Relaxed structures: NaPN2

Films of NaPN2 with (110) faces were cut to different thicknesses. Each has the bulk's composition, and bare surfaces. The in-plane lattice was held at the bulk's, and all atoms relaxed.

The (110) surface of NaPN2 (I-42d), 7.0 Å film, relaxed in PBEsol:
16
Lattice="4.9625 0 0 -0.0083 4.9625 0 0 0 19.1313" pbc="T T F"
N 0.922 0.188 6.406
Na 0.257 2.62 6.41
P 2.154 4.889 7.263
N 2.911 3.451 7.412
N 2.816 0.945 8.343
Na 4.761 4.861 8.578
P 2.535 2.521 8.723
N 0.975 2.854 9.088
N 3.456 2.854 10.043
P 0.054 2.521 10.408
Na 2.28 4.861 10.554
N 0.334 0.945 10.788
N 0.43 3.451 11.719
P 4.635 4.889 11.869
N 3.403 0.188 12.725
Na 2.738 2.62 12.722

The (110) surface of NaPN2 (I-42d), 8.8 Å film, relaxed in PBEsol:
20
Lattice="4.9625 0 0 -0.0083 4.9625 0 0 0 20.8873" pbc="T T F"
N 0.885 0.19 6.408
Na 0.205 2.633 6.427
P 2.128 4.9 7.251
N 2.888 3.468 7.422
N 2.801 0.966 8.312
Na 4.766 4.901 8.624
P 2.511 2.533 8.725
N 0.957 2.875 9.119
N 3.433 2.824 10.055
P 0.037 2.522 10.444
Na 2.429 4.918 10.444
N 0.341 0.957 10.832
N 0.389 3.443 11.769
P 0.051 0.034 12.162
Na 2.416 2.293 12.263
N 3.447 0.321 12.576
N 0.986 0.413 13.465
P 2.411 4.617 13.637
Na 0.147 2.691 14.46
N 2.665 3.367 14.48

The (110) surface of NaPN2 (I-42d), 10.5 Å film, relaxed in PBEsol:
24
Lattice="4.9625 0 0 -0.0083 4.9625 0 0 0 22.6432" pbc="T T F"
N 0.884 0.175 6.414
Na 0.207 2.616 6.426
P 2.131 4.882 7.25
N 2.887 3.446 7.411
N 2.811 0.944 8.31
Na 4.777 4.879 8.64
P 2.52 2.513 8.718
N 0.972 2.855 9.129
N 3.452 2.81 10.036
P 0.048 2.5 10.449
Na 2.465 4.939 10.478
N 0.363 0.939 10.858
N 0.359 3.42 11.785
P 0.052 0.019 12.194
Na 2.469 2.457 12.166
N 3.456 0.329 12.608
N 0.976 0.373 13.514
P 2.524 0.032 13.926
Na 4.781 2.398 14.003
N 2.806 3.425 14.333
N 2.891 0.964 15.232
P 2.135 2.4 15.393
Na 0.211 0.135 16.218
N 0.88 2.657 16.229
